Computed properties of ZrTa2N3 (I4/mmm)

ZrTa2N3 was modelled from ZrNb2N3 (I4/mmm; itself made from NbN by substitution) by replacing Nb by Ta.

We optimised the atoms and lattice with plane-wave PBE in our DFT code, keeping the symmetry. For comparison we relaxed it with the machine-learned potential MACE-MPA-0.

Computing times, on virtual CPUs of a shared Intel Xeon (Granite Rapids) server
Method | k-points | One run
PBE (our DFT code) | 11×11×11 | 48 s on 1 CPU
MS2 (VASP) | 11×11×11 | not given
MACE-MPA-0 | n/a | under 1 s on 1 CPU
One run is the wall time to compute the 6-atom cell from scratch, at fixed geometry with those k-points, plus any analysis of its bands, orbitals and charges, which differs between methods.

A machine-learned potential finds that this structure, once disturbed, distorts and gains at least 44 meV per atom. The density of states is a broadened average over interpolated bands, and can be 20% or more from the value at the Fermi level itself. PBE: This metal's shear constants change too much with the k-mesh or smearing to give.

The crystal is tetragonal (I4/mmm). Its primitive cell in fractional coordinates:
a, b, c = 3.163, 3.163, 7.065 Å; α, β, γ = 102.94°, 77.06°, 90°
N 0 0 0
N 0.3313 0.6687 0.3375
N 0.6687 0.3313 0.6625
Zr 0.5 0.5 0
Ta 0.832 0.168 0.336
Ta 0.168 0.832 0.664

Formation energy (eV/atom): PBE gives −1.124, MACE-MPA-0 gives −1.219
Volume per atom (Å³): PBE gives 11.18, MACE-MPA-0 gives 11.49
Bulk modulus (GPa): PBE gives 299, MACE-MPA-0 gives 342
Density of states at E_F (states/eV per atom): PBE gives 0.40
Highest phonon at Γ (cm⁻¹): PBE gives 564, MACE-MPA-0 gives 535

It has no band gap in PBE, and the states at the Fermi level are mainly Ta d.

At 0 K, PBE finds no imaginary vibration at the zone centre, though MACE-MPA-0 finds it unstable, with imaginary vibration in a supercell of 24 atoms (down to 40i cm⁻¹).